Relaxed structures: C2H2Cl4

Hydrostatic pressure was applied to C2H2Cl4. The atoms and the lattice relaxed at each pressure.

C2H2Cl4 (P21/c), relaxed in r2SCAN+D3(BJ):
{"group": "P2_1/c", "cell": {"a": 8.831, "b": 10.488, "c": 12.296, "beta": 90.44}, "sites": [["C", "4e", 0.1983, 0.6489, 0.3819], ["C", "4e", 0.2037, 0.5889, 0.2692], ["C", "4e", 0.2916, 0.1322, 0.3766], ["C", "4e", 0.3019, 0.0686, 0.2656], ["Cl", "4e", 0.0101, 0.6795, 0.4239], ["Cl", "4e", 0.1049, 0.0581, 0.7626], ["Cl", "4e", 0.1308, 0.6977, 0.1709], ["Cl", "4e", 0.202, 0.0267, 0.4688], ["Cl", "4e", 0.295, 0.5486, 0.4756], ["Cl", "4e", 0.3668, 0.1806, 0.1679], ["Cl", "4e", 0.4202, 0.568, 0.7677], ["Cl", "4e", 0.4712, 0.1821, 0.4259], ["H", "4e", 0.1896, 0.0381, 0.2395], ["H", "4e", 0.2209, 0.2168, 0.3698], ["H", "4e", 0.2575, 0.7399, 0.3803], ["H", "4e", 0.3208, 0.5701, 0.2477]]}

C2H2Cl4 (P21/c), relaxed in rVV10:
{"group": "P2_1/c", "cell": {"a": 8.774, "b": 10.339, "c": 12.237, "beta": 90.34}, "sites": [["C", "4e", 0.1992, 0.6492, 0.3823], ["C", "4e", 0.2039, 0.5875, 0.2688], ["C", "4e", 0.2902, 0.1332, 0.3777], ["C", "4e", 0.3004, 0.0682, 0.2657], ["Cl", "4e", 0.008, 0.6808, 0.4259], ["Cl", "4e", 0.1014, 0.0624, 0.7627], ["Cl", "4e", 0.1308, 0.6987, 0.168], ["Cl", "4e", 0.1995, 0.025, 0.4718], ["Cl", "4e", 0.2978, 0.5466, 0.4775], ["Cl", "4e", 0.3655, 0.1824, 0.1653], ["Cl", "4e", 0.4216, 0.5715, 0.7677], ["Cl", "4e", 0.4729, 0.1846, 0.4276], ["H", "4e", 0.1869, 0.0363, 0.2393], ["H", "4e", 0.2185, 0.2197, 0.3715], ["H", "4e", 0.2591, 0.7422, 0.3806], ["H", "4e", 0.322, 0.5668, 0.2463]]}

C2H2Cl4 (P21/c), relaxed in r2SCAN+rVV10:
{"group": "P2_1/c", "cell": {"a": 8.757, "b": 10.423, "c": 12.187, "beta": 90.46}, "sites": [["C", "4e", 0.1978, 0.6497, 0.3826], ["C", "4e", 0.2043, 0.59, 0.2687], ["C", "4e", 0.2917, 0.1324, 0.3767], ["C", "4e", 0.3018, 0.0686, 0.2647], ["Cl", "4e", 0.0073, 0.679, 0.4243], ["Cl", "4e", 0.1059, 0.0586, 0.7616], ["Cl", "4e", 0.1296, 0.6993, 0.1697], ["Cl", "4e", 0.201, 0.0262, 0.4695], ["Cl", "4e", 0.2952, 0.5483, 0.477], ["Cl", "4e", 0.3682, 0.1812, 0.1663], ["Cl", "4e", 0.4208, 0.5691, 0.767], ["Cl", "4e", 0.4735, 0.1816, 0.4263], ["H", "4e", 0.1883, 0.0382, 0.238], ["H", "4e", 0.2208, 0.2181, 0.3701], ["H", "4e", 0.257, 0.7417, 0.3817], ["H", "4e", 0.3228, 0.5719, 0.247]]}

C2H2Cl4 (P21/c), at 0.5 GPa, relaxed in r2SCAN+D3(BJ):
{"group": "P2_1/c", "cell": {"a": 8.681, "b": 10.355, "c": 12.11, "beta": 90.05}, "sites": [["C", "4e", 0.2018, 0.5806, 0.2669], ["C", "4e", 0.2027, 0.6422, 0.3809], ["C", "4e", 0.2966, 0.1409, 0.3806], ["C", "4e", 0.2987, 0.0789, 0.2667], ["Cl", "4e", 0.0141, 0.6806, 0.4263], ["Cl", "4e", 0.0931, 0.0642, 0.7637], ["Cl", "4e", 0.1302, 0.6921, 0.1678], ["Cl", "4e", 0.2021, 0.0358, 0.4741], ["Cl", "4e", 0.2975, 0.5373, 0.4746], ["Cl", "4e", 0.3697, 0.1907, 0.1677], ["Cl", "4e", 0.409, 0.565, 0.7643], ["Cl", "4e", 0.4845, 0.1807, 0.4266], ["H", "4e", 0.1817, 0.0543, 0.2421], ["H", "4e", 0.2307, 0.2303, 0.3771], ["H", "4e", 0.2677, 0.732, 0.3779], ["H", "4e", 0.3191, 0.5569, 0.2427]]}

C2H2Cl4 (P21/c), at 0.5 GPa, relaxed in rVV10:
{"group": "P2_1/c", "cell": {"a": 8.653, "b": 10.244, "c": 12.093, "beta": 90.08}, "sites": [["C", "4e", 0.2025, 0.5795, 0.2664], ["C", "4e", 0.2037, 0.6424, 0.381], ["C", "4e", 0.2956, 0.1416, 0.3808], ["C", "4e", 0.2979, 0.0781, 0.2664], ["Cl", "4e", 0.0126, 0.6816, 0.4274], ["Cl", "4e", 0.0908, 0.0678, 0.7633], ["Cl", "4e", 0.1311, 0.6931, 0.1652], ["Cl", "4e", 0.1998, 0.0345, 0.4759], ["Cl", "4e", 0.2999, 0.5353, 0.4761], ["Cl", "4e", 0.3688, 0.1917, 0.1651], ["Cl", "4e", 0.411, 0.5685, 0.7643], ["Cl", "4e", 0.4862, 0.1822, 0.4279], ["H", "4e", 0.1802, 0.0519, 0.2414], ["H", "4e", 0.2294, 0.2326, 0.3774], ["H", "4e", 0.2692, 0.7338, 0.3782], ["H", "4e", 0.3205, 0.5542, 0.2418]]}

C2H2Cl4 (P21/c), at 0.5 GPa, relaxed in r2SCAN+rVV10:
{"group": "P2_1/c", "cell": {"a": 8.623, "b": 10.306, "c": 12.03, "beta": 90.06}, "sites": [["C", "4e", 0.2023, 0.5811, 0.2664], ["C", "4e", 0.2026, 0.6426, 0.3813], ["C", "4e", 0.2966, 0.1411, 0.3809], ["C", "4e", 0.2983, 0.0792, 0.2661], ["Cl", "4e", 0.0121, 0.6799, 0.4267], ["Cl", "4e", 0.0935, 0.0648, 0.763], ["Cl", "4e", 0.1293, 0.6931, 0.1669], ["Cl", "4e", 0.2014, 0.0351, 0.4748], ["Cl", "4e", 0.2981, 0.537, 0.4755], ["Cl", "4e", 0.3707, 0.1915, 0.1666], ["Cl", "4e", 0.4089, 0.5658, 0.7636], ["Cl", "4e", 0.4865, 0.1799, 0.4271], ["H", "4e", 0.1803, 0.0548, 0.2411], ["H", "4e", 0.2308, 0.2313, 0.3778], ["H", "4e", 0.2676, 0.7333, 0.3788], ["H", "4e", 0.3207, 0.5577, 0.2419]]}

C2H2Cl4 (P21/c), at 1 GPa, relaxed in r2SCAN+D3(BJ):
{"group": "P2_1/c", "cell": {"a": 8.579, "b": 10.238, "c": 11.987, "beta": 90.08}, "sites": [["C", "4e", 0.2019, 0.6443, 0.3827], ["C", "4e", 0.2037, 0.5837, 0.2669], ["C", "4e", 0.295, 0.1392, 0.3808], ["C", "4e", 0.2983, 0.0769, 0.2657], ["Cl", "4e", 0.0096, 0.6783, 0.4277], ["Cl", "4e", 0.0972, 0.0643, 0.7622], ["Cl", "4e", 0.129, 0.6962, 0.1676], ["Cl", "4e", 0.2, 0.0319, 0.4745], ["Cl", "4e", 0.2995, 0.5384, 0.4764], ["Cl", "4e", 0.3699, 0.1903, 0.1663], ["Cl", "4e", 0.4117, 0.5676, 0.764], ["Cl", "4e", 0.4847, 0.18, 0.4278], ["H", "4e", 0.1805, 0.051, 0.2404], ["H", "4e", 0.2278, 0.2293, 0.3774], ["H", "4e", 0.2652, 0.7365, 0.3811], ["H", "4e", 0.3231, 0.562, 0.2427]]}

C2H2Cl4 (P21/c), at 1 GPa, relaxed in rVV10:
{"group": "P2_1/c", "cell": {"a": 8.568, "b": 10.148, "c": 11.994, "beta": 90.04}, "sites": [["C", "4e", 0.2029, 0.6445, 0.3825], ["C", "4e", 0.2042, 0.5826, 0.2664], ["C", "4e", 0.294, 0.1398, 0.381], ["C", "4e", 0.2973, 0.0764, 0.2656], ["Cl", "4e", 0.0084, 0.6792, 0.4288], ["Cl", "4e", 0.0947, 0.0676, 0.7618], ["Cl", "4e", 0.1299, 0.6971, 0.1652], ["Cl", "4e", 0.1982, 0.0303, 0.4761], ["Cl", "4e", 0.3018, 0.5366, 0.4774], ["Cl", "4e", 0.3688, 0.1918, 0.1641], ["Cl", "4e", 0.4132, 0.5704, 0.7636], ["Cl", "4e", 0.486, 0.1815, 0.4287], ["H", "4e", 0.1789, 0.0493, 0.2399], ["H", "4e", 0.2263, 0.2313, 0.3781], ["H", "4e", 0.2664, 0.7381, 0.3811], ["H", "4e", 0.324, 0.5593, 0.2417]]}

C2H2Cl4 (P21/c), at 1 GPa, relaxed in r2SCAN+rVV10:
{"group": "P2_1/c", "cell": {"a": 8.529, "b": 10.201, "c": 11.919, "beta": 90.04}, "sites": [["C", "4e", 0.2021, 0.6449, 0.3831], ["C", "4e", 0.2042, 0.5843, 0.2666], ["C", "4e", 0.2949, 0.1395, 0.3812], ["C", "4e", 0.2979, 0.0773, 0.2654], ["Cl", "4e", 0.008, 0.6782, 0.4281], ["Cl", "4e", 0.0976, 0.0646, 0.762], ["Cl", "4e", 0.1281, 0.697, 0.1668], ["Cl", "4e", 0.1995, 0.0314, 0.4753], ["Cl", "4e", 0.3, 0.5381, 0.4771], ["Cl", "4e", 0.3708, 0.1911, 0.1655], ["Cl", "4e", 0.4118, 0.568, 0.7635], ["Cl", "4e", 0.4863, 0.1797, 0.4281], ["H", "4e", 0.1792, 0.0516, 0.2397], ["H", "4e", 0.2276, 0.2303, 0.3782], ["H", "4e", 0.2654, 0.7377, 0.3819], ["H", "4e", 0.3245, 0.563, 0.242]]}

C2H2Cl4 (P21/c), at 1.5 GPa, relaxed in r2SCAN+D3(BJ):
{"group": "P2_1/c", "cell": {"a": 8.499, "b": 10.131, "c": 11.893, "beta": 90.19}, "sites": [["C", "4e", 0.2024, 0.6454, 0.3838], ["C", "4e", 0.2051, 0.5853, 0.2668], ["C", "4e", 0.2934, 0.1395, 0.3815], ["C", "4e", 0.2976, 0.0763, 0.2658], ["Cl", "4e", 0.0077, 0.6781, 0.4284], ["Cl", "4e", 0.0986, 0.0646, 0.7611], ["Cl", "4e", 0.1288, 0.699, 0.1671], ["Cl", "4e", 0.1988, 0.0303, 0.4757], ["Cl", "4e", 0.3006, 0.5372, 0.4775], ["Cl", "4e", 0.3698, 0.1906, 0.1656], ["Cl", "4e", 0.4133, 0.5689, 0.765], ["Cl", "4e", 0.4847, 0.1818, 0.4289], ["H", "4e", 0.179, 0.0494, 0.2398], ["H", "4e", 0.2249, 0.2301, 0.378], ["H", "4e", 0.2657, 0.7387, 0.3834], ["H", "4e", 0.3258, 0.5642, 0.2425]]}

C2H2Cl4 (P21/c), at 1.5 GPa, relaxed in rVV10:
{"group": "P2_1/c", "cell": {"a": 8.497, "b": 10.065, "c": 11.91, "beta": 90.24}, "sites": [["C", "4e", 0.2028, 0.6458, 0.3836], ["C", "4e", 0.2054, 0.5846, 0.2664], ["C", "4e", 0.2928, 0.1396, 0.3817], ["C", "4e", 0.297, 0.0754, 0.2657], ["Cl", "4e", 0.0059, 0.6788, 0.429], ["Cl", "4e", 0.0967, 0.0675, 0.7607], ["Cl", "4e", 0.1294, 0.6999, 0.1648], ["Cl", "4e", 0.1969, 0.0288, 0.477], ["Cl", "4e", 0.3024, 0.5362, 0.4786], ["Cl", "4e", 0.3689, 0.1914, 0.1637], ["Cl", "4e", 0.415, 0.5718, 0.7649], ["Cl", "4e", 0.4862, 0.1823, 0.4301], ["H", "4e", 0.1779, 0.0473, 0.2393], ["H", "4e", 0.2242, 0.2316, 0.3785], ["H", "4e", 0.266, 0.7406, 0.3835], ["H", "4e", 0.3266, 0.5623, 0.2419]]}

C2H2Cl4 (P21/c), at 1.5 GPa, relaxed in r2SCAN+rVV10:
{"group": "P2_1/c", "cell": {"a": 8.456, "b": 10.101, "c": 11.837, "beta": 90.26}, "sites": [["C", "4e", 0.2023, 0.6461, 0.3842], ["C", "4e", 0.2056, 0.586, 0.2666], ["C", "4e", 0.2936, 0.1397, 0.3818], ["C", "4e", 0.2973, 0.0765, 0.2654], ["Cl", "4e", 0.006, 0.678, 0.4284], ["Cl", "4e", 0.0994, 0.0649, 0.7608], ["Cl", "4e", 0.1278, 0.6997, 0.1664], ["Cl", "4e", 0.1983, 0.0301, 0.4763], ["Cl", "4e", 0.3009, 0.5373, 0.4784], ["Cl", "4e", 0.3706, 0.1911, 0.1649], ["Cl", "4e", 0.4134, 0.5694, 0.7648], ["Cl", "4e", 0.4864, 0.181, 0.4293], ["H", "4e", 0.1779, 0.0498, 0.2391], ["H", "4e", 0.2252, 0.231, 0.3786], ["H", "4e", 0.2655, 0.7401, 0.3843], ["H", "4e", 0.3271, 0.5655, 0.2422]]}

C2H2Cl4 (P21/c), at 2 GPa, relaxed in r2SCAN+D3(BJ):
{"group": "P2_1/c", "cell": {"a": 8.422, "b": 10.072, "c": 11.798, "beta": 90.06}, "sites": [["C", "4e", 0.2023, 0.6461, 0.3843], ["C", "4e", 0.2052, 0.5855, 0.2665], ["C", "4e", 0.2944, 0.1399, 0.3819], ["C", "4e", 0.2971, 0.0777, 0.2648], ["Cl", "4e", 0.0056, 0.6786, 0.4291], ["Cl", "4e", 0.0982, 0.0654, 0.7616], ["Cl", "4e", 0.1275, 0.6991, 0.1661], ["Cl", "4e", 0.1978, 0.0299, 0.4761], ["Cl", "4e", 0.3011, 0.5374, 0.4785], ["Cl", "4e", 0.3712, 0.1928, 0.1644], ["Cl", "4e", 0.4122, 0.5691, 0.7628], ["Cl", "4e", 0.4884, 0.1792, 0.4291], ["H", "4e", 0.1771, 0.0519, 0.2388], ["H", "4e", 0.2268, 0.232, 0.3796], ["H", "4e", 0.2659, 0.7402, 0.3839], ["H", "4e", 0.327, 0.5645, 0.2418]]}

C2H2Cl4 (P21/c), at 2 GPa, relaxed in rVV10:
{"group": "P2_1/c", "cell": {"a": 8.434, "b": 10.003, "c": 11.828, "beta": 90.02}, "sites": [["C", "4e", 0.2032, 0.646, 0.3838], ["C", "4e", 0.2057, 0.5843, 0.2659], ["C", "4e", 0.2936, 0.1404, 0.382], ["C", "4e", 0.2962, 0.0773, 0.2646], ["Cl", "4e", 0.0049, 0.6791, 0.4299], ["Cl", "4e", 0.0958, 0.0684, 0.761], ["Cl", "4e", 0.1287, 0.7, 0.1638], ["Cl", "4e", 0.196, 0.0285, 0.4771], ["Cl", "4e", 0.3032, 0.5354, 0.479], ["Cl", "4e", 0.3699, 0.1943, 0.1624], ["Cl", "4e", 0.4132, 0.5717, 0.7622], ["Cl", "4e", 0.4895, 0.1799, 0.4299], ["H", "4e", 0.1758, 0.0505, 0.2384], ["H", "4e", 0.2261, 0.2338, 0.3802], ["H", "4e", 0.2669, 0.7414, 0.3836], ["H", "4e", 0.3276, 0.5617, 0.2408]]}

C2H2Cl4 (P21/c), at 2 GPa, relaxed in r2SCAN+rVV10:
{"group": "P2_1/c", "cell": {"a": 8.387, "b": 10.044, "c": 11.75, "beta": 90.05}, "sites": [["C", "4e", 0.2025, 0.6466, 0.3847], ["C", "4e", 0.2057, 0.586, 0.2665], ["C", "4e", 0.2942, 0.1402, 0.3823], ["C", "4e", 0.2968, 0.0779, 0.2646], ["Cl", "4e", 0.0044, 0.6786, 0.4294], ["Cl", "4e", 0.0985, 0.0657, 0.7616], ["Cl", "4e", 0.127, 0.6997, 0.1656], ["Cl", "4e", 0.1974, 0.0296, 0.4768], ["Cl", "4e", 0.3015, 0.5372, 0.4793], ["Cl", "4e", 0.3718, 0.1932, 0.1638], ["Cl", "4e", 0.4123, 0.5696, 0.7628], ["Cl", "4e", 0.4895, 0.1791, 0.4294], ["H", "4e", 0.176, 0.0521, 0.2384], ["H", "4e", 0.2265, 0.2328, 0.3803], ["H", "4e", 0.2661, 0.7412, 0.3847], ["H", "4e", 0.3282, 0.5652, 0.2415]]}
